Relaxed structures: FeNi5Ga2N2

The amount of In in FeNi5Ga2N2 was varied, by putting it in place of one Ni atom (site 1 of 2) in cells of 20 and 10 atoms. In each cell the atoms and the lattice relaxed.

In substituting for Ni (site 1 of 2) in FeNi5Ga2N2 (I4/mmm), 10% In, spin-polarized, relaxed in PBE (VASP):
20
Lattice="-3.9818 3.8421 -0.0472 -3.9778 -3.8378 -0.0423 0.0857 -0.0049 7.5712" pbc="T T T"
Ni -5.979 0.128 -0.054
Ni -1.989 0.027 0.006
N -0.021 0.013 0.015
Ni -3.938 1.928 -0.046
Ga -5.976 -1.871 1.508
Ga -1.994 -1.923 1.801
Ni -7.763 0.041 1.808
Fe -4.16 -0.028 1.841
Ni -5.942 -0.99 3.732
N -7.489 0.05 3.708
N -4.394 0.049 3.728
Ni -4.323 2.017 3.69
Ni -3.579 -1.825 3.794
In -1.966 0.262 3.765
Fe -7.733 -0.02 5.6
Ni -4.188 0.027 5.626
Ga -5.878 1.932 5.689
Ga -5.825 -1.897 5.945
Ni -3.767 -1.899 7.51
N -3.902 0.01 7.508

In substituting for Ni (site 1 of 2) in FeNi5Ga2N2 (I4/mmm), 20% In, spin-polarized, relaxed in PBE (VASP):
10
Lattice="4.8509 -0.0456 3.9667 0.2654 3.6567 3.6836 -4.2903 -0.0068 3.4503" pbc="T T T"
Ni 0.5 0.085 1.947
In -1.93 0.43 3.329
Ni 0.139 1.782 4.03
Ga 2.289 1.891 5.26
Ga -1.932 1.756 5.642
Ni -0.043 1.809 7.274
Ni 2.903 3.399 7.398
N 0.919 3.51 7.52
N 4.815 3.603 7.757
Fe 1.058 3.444 9.382
